Computed properties of Ag4MoWO8 (F-43m)

Ag4MoWO8 was built from Ag2MoO4 (Fd-3m) by replacing 50% of the Mo by W in an ordered pattern.

Structure relaxed by HSE06 in the program VASP. Relaxed separately: r2SCAN (VASP) and the machine-learned potential PET-OMat-S.

Computing times, on virtual CPUs of a shared Intel Xeon server
Method | k-points | One run
HSE06 (VASP) | 3×3×3 | not given
r2SCAN (VASP) | 5×5×5 | not given
MS2 (VASP) | 5×5×5 | not given
SCAN+rVV10 (VASP) | 5×5×5 | not given
DD-RSH-CAM (VASP) | 3×3×3 | not given
PET-OMat-S | n/a | under 1 s on 1 CPU
PBEsol+DMFT (w2dynamics) | 8×8×8 | 20 min on 8 CPUs
One run is the wall time to compute the 14-atom cell from scratch, at fixed geometry with those k-points, plus any analysis of its bands, orbitals and charges, which differs between methods. One run of DD-RSH-CAM (VASP) leaves out the run for its permittivity. Semilocal runs correct the energies, forces and stresses of HSE06 (VASP) for a coarse k-mesh, and a single run's time leaves them out. DMFT's k-points and times are for primitive cells, which can have fewer atoms, and one run covers its bands and all the iterations of its loop.

A machine-learned potential finds that this structure, once disturbed, distorts and gains at least 15 meV per atom. Spin-orbit coupling is left out of the properties listed below, though the crystal holds W. The HSE06 k-mesh is coarse, which can put its gap about 0.05 eV off.

The crystal is cubic (F-43m). Its primitive cell in POSCAR format:
Ag4MoWO8
1.0
0 4.7055 4.7055
4.7055 0 4.7055
4.7055 4.7055 0
O W Mo Ag
8 1 1 4
Direct
0.8905 0.8905 0.8905
0.3582 0.3582 0.3582
0.9253 0.3582 0.3582
0.3285 0.8905 0.8905
0.8905 0.8905 0.3285
0.3582 0.3582 0.9253
0.3582 0.9253 0.3582
0.8905 0.3285 0.8905
0 0 0
0.25 0.25 0.25
0.624 0.624 0.624
0.128 0.624 0.624
0.624 0.624 0.128
0.624 0.128 0.624

Property | HSE06 | r2SCAN | PET-OMat-S
Band gap (eV) | 3.49 | 2.20 | n/a
Formation energy (eV/atom) | −1.242 | −1.369 | n/a
Volume per atom (Å³) | 14.88 | 14.48 | 15.17
Harmonic-mean electron mass (m_e) | n/a | 0.709 | n/a
Harmonic-mean hole mass (m_e) | n/a | 2.40 | n/a

In HSE06 the gap is direct; the valence edge is mainly Ag d and O p; the conduction edge is mainly Ag s and O s. The hybrid DD-RSH-CAM in the program VASP disagrees on the band gap, giving 4.65 eV. Dynamical mean-field theory (PBEsol+DMFT in w2dynamics; U = 3.7 eV and J = 0.53 eV on Mo d; a static U of 8 eV on O p) describes the paramagnet at 600 K. Such results depend on U and J, and a gap is typically 0.6 eV off. The paramagnet is an insulator, whose states are 1% Mo d just below the gap and 48% just above. It has a gap of about 2.2 eV and no large unscreened d moment.

At 0 K, PET-OMat-S finds it unstable against strain.